Relaxed structures: PdCuSn4

A uniaxial stress strained PdCuSn4 along [001]. Positive strain is tensile. The atoms and the rest of the lattice relaxed, so that the only stress is the imposed one.

PdCuSn4 (P4/mmm), -0.75% uniaxial strain along [001], relaxed in r2SCAN:
{"group": "P4/mmm", "cell": {"a": 4.589, "c": 6.365}, "sites": [["Cu", "1d", 0.5, 0.5, 0.5], ["Pd", "1a", 0, 0, 0], ["Sn", "4i", 0, 0.5, 0.2528]]}

PdCuSn4 (P4/mmm), -0.75% uniaxial strain along [001], relaxed in PBEsol:
{"group": "P4/mmm", "cell": {"a": 4.561, "c": 6.33}, "sites": [["Cu", "1d", 0.5, 0.5, 0.5], ["Pd", "1a", 0, 0, 0], ["Sn", "4i", 0, 0.5, 0.2528]]}

PdCuSn4 (P4/mmm), -0.75% uniaxial strain along [001], relaxed in r2SCAN+SOC:
{"group": "P4/mmm", "cell": {"a": 4.589, "c": 6.364}, "sites": [["Cu", "1d", 0.5, 0.5, 0.5], ["Pd", "1a", 0, 0, 0], ["Sn", "4i", 0, 0.5, 0.2528]]}

PdCuSn4 (P4/mmm), -0.75% uniaxial strain along [001], relaxed in HSE06:
{"group": "P4/mmm", "cell": {"a": 4.625, "c": 6.298}, "sites": [["Cu", "1d", 0.5, 0.5, 0.5], ["Pd", "1a", 0, 0, 0], ["Sn", "4i", 0, 0.5, 0.2523]]}

PdCuSn4 (P4/mmm), +0.75% uniaxial strain along [001], relaxed in r2SCAN:
{"group": "P4/mmm", "cell": {"a": 4.564, "c": 6.461}, "sites": [["Cu", "1d", 0.5, 0.5, 0.5], ["Pd", "1a", 0, 0, 0], ["Sn", "4i", 0, 0.5, 0.2527]]}

PdCuSn4 (P4/mmm), +0.75% uniaxial strain along [001], relaxed in PBEsol:
{"group": "P4/mmm", "cell": {"a": 4.537, "c": 6.425}, "sites": [["Cu", "1d", 0.5, 0.5, 0.5], ["Pd", "1a", 0, 0, 0], ["Sn", "4i", 0, 0.5, 0.2528]]}

PdCuSn4 (P4/mmm), +0.75% uniaxial strain along [001], relaxed in r2SCAN+SOC:
{"group": "P4/mmm", "cell": {"a": 4.564, "c": 6.46}, "sites": [["Cu", "1d", 0.5, 0.5, 0.5], ["Pd", "1a", 0, 0, 0], ["Sn", "4i", 0, 0.5, 0.2527]]}

PdCuSn4 (P4/mmm), +0.75% uniaxial strain along [001], relaxed in HSE06:
{"group": "P4/mmm", "cell": {"a": 4.603, "c": 6.393}, "sites": [["Cu", "1d", 0.5, 0.5, 0.5], ["Pd", "1a", 0, 0, 0], ["Sn", "4i", 0, 0.5, 0.2525]]}

PdCuSn4 (P4/mmm), +1.5% uniaxial strain along [001], relaxed in r2SCAN:
{"group": "P4/mmm", "cell": {"a": 4.552, "c": 6.509}, "sites": [["Cu", "1d", 0.5, 0.5, 0.5], ["Pd", "1a", 0, 0, 0], ["Sn", "4i", 0, 0.5, 0.2526]]}

PdCuSn4 (P4/mmm), +1.5% uniaxial strain along [001], relaxed in PBEsol:
{"group": "P4/mmm", "cell": {"a": 4.525, "c": 6.473}, "sites": [["Cu", "1d", 0.5, 0.5, 0.5], ["Pd", "1a", 0, 0, 0], ["Sn", "4i", 0, 0.5, 0.2527]]}

PdCuSn4 (P4/mmm), +1.5% uniaxial strain along [001], relaxed in r2SCAN+SOC:
{"group": "P4/mmm", "cell": {"a": 4.552, "c": 6.508}, "sites": [["Cu", "1d", 0.5, 0.5, 0.5], ["Pd", "1a", 0, 0, 0], ["Sn", "4i", 0, 0.5, 0.2526]]}

PdCuSn4 (P4/mmm), +1.5% uniaxial strain along [001], relaxed in HSE06:
{"group": "P4/mmm", "cell": {"a": 4.593, "c": 6.441}, "sites": [["Cu", "1d", 0.5, 0.5, 0.5], ["Pd", "1a", 0, 0, 0], ["Sn", "4i", 0, 0.5, 0.2525]]}

PdCuSn4 (P4/mmm), +1.5% uniaxial strain along [001], other dimensions held, relaxed in r2SCAN:
{"group": "P4/mmm", "cell": {"a": 4.577, "c": 6.509}, "sites": [["Cu", "1d", 0.5, 0.5, 0.5], ["Pd", "1a", 0, 0, 0], ["Sn", "4i", 0, 0.5, 0.2524]]}

PdCuSn4 (P4/mmm), +1.5% uniaxial strain along [001], other dimensions held, relaxed in PBEsol:
{"group": "P4/mmm", "cell": {"a": 4.549, "c": 6.473}, "sites": [["Cu", "1d", 0.5, 0.5, 0.5], ["Pd", "1a", 0, 0, 0], ["Sn", "4i", 0, 0.5, 0.2525]]}

PdCuSn4 (P4/mmm), +1.5% uniaxial strain along [001], other dimensions held, relaxed in r2SCAN+SOC:
{"group": "P4/mmm", "cell": {"a": 4.576, "c": 6.508}, "sites": [["Cu", "1d", 0.5, 0.5, 0.5], ["Pd", "1a", 0, 0, 0], ["Sn", "4i", 0, 0.5, 0.2524]]}

PdCuSn4 (P4/mmm), +1.5% uniaxial strain along [001], other dimensions held, relaxed in HSE06:
{"group": "P4/mmm", "cell": {"a": 4.613, "c": 6.441}, "sites": [["Cu", "1d", 0.5, 0.5, 0.5], ["Pd", "1a", 0, 0, 0], ["Sn", "4i", 0, 0.5, 0.2523]]}
